Relaxed structures: HfVS4

A uniaxial stress strained a sheet of HfVS4 in its plane, at right angles to a shortest lattice vector. Positive strain is tensile. The atoms and the rest of the lattice relaxed, so that the only stress is the imposed one.

A sheet of HfVS4, spin-polarized, relaxed in PBEsol (VASP):
6
Lattice="0 3.3915 0 -5.8899 0 0 0 0 15.9677" pbc="T T F"
S -4.817 1.696 6.503
S -2.062 0 6.568
Hf 0 0 7.984
V -2.945 1.696 7.984
S -3.828 0 9.399
S -1.073 1.696 9.464

A sheet of HfVS4, -1.6% uniaxial strain in its plane, at right angles to a shortest lattice vector, spin-polarized, relaxed in PBEsol (VASP):
6
Lattice="0 3.3991 0 -5.7957 0 0 0 0 15.9677" pbc="T T F"
S -4.749 1.7 6.492
S -2.037 0 6.558
Hf 0 0 7.984
V -2.898 1.7 7.984
S -3.759 0 9.41
S -1.047 1.7 9.475

A sheet of HfVS4, -0.8% uniaxial strain in its plane, at right angles to a shortest lattice vector, spin-polarized, relaxed in PBEsol (VASP):
6
Lattice="0 3.3951 0 -5.8429 0 0 0 0 15.9677" pbc="T T F"
S -4.783 1.698 6.498
S -2.049 0 6.563
Hf 0 0 7.984
V -2.921 1.698 7.984
S -3.793 0 9.405
S -1.06 1.698 9.47

A sheet of HfVS4, +0.8% uniaxial strain in its plane, at right angles to a shortest lattice vector, spin-polarized, relaxed in PBEsol (VASP):
6
Lattice="0 3.3875 0 -5.9371 0 0 0 0 15.9677" pbc="T T F"
S -4.852 1.694 6.509
S -2.075 0 6.574
Hf 0 0 7.984
V -2.969 1.694 7.984
S -3.862 0 9.394
S -1.085 1.694 9.459

A sheet of HfVS4, +1.6% uniaxial strain in its plane, at right angles to a shortest lattice vector, spin-polarized, relaxed in PBEsol (VASP):
6
Lattice="0 3.3836 0 -5.9842 0 0 0 0 15.9677" pbc="T T F"
S -4.887 1.692 6.514
S -2.087 0 6.579
Hf 0 0 7.984
V -2.992 1.692 7.984
S -3.897 0 9.388
S -1.098 1.692 9.454

A sheet of HfVS4, +1.6% uniaxial strain in its plane, at right angles to a shortest lattice vector, other dimensions held, spin-polarized, relaxed in PBEsol (VASP):
6
Lattice="0 3.3915 0 -5.9842 0 0 0 0 15.9677" pbc="T T F"
S -4.888 1.696 6.516
S -2.088 0 6.581
Hf 0 0 7.984
V -2.992 1.696 7.984
S -3.896 0 9.387
S -1.096 1.696 9.452
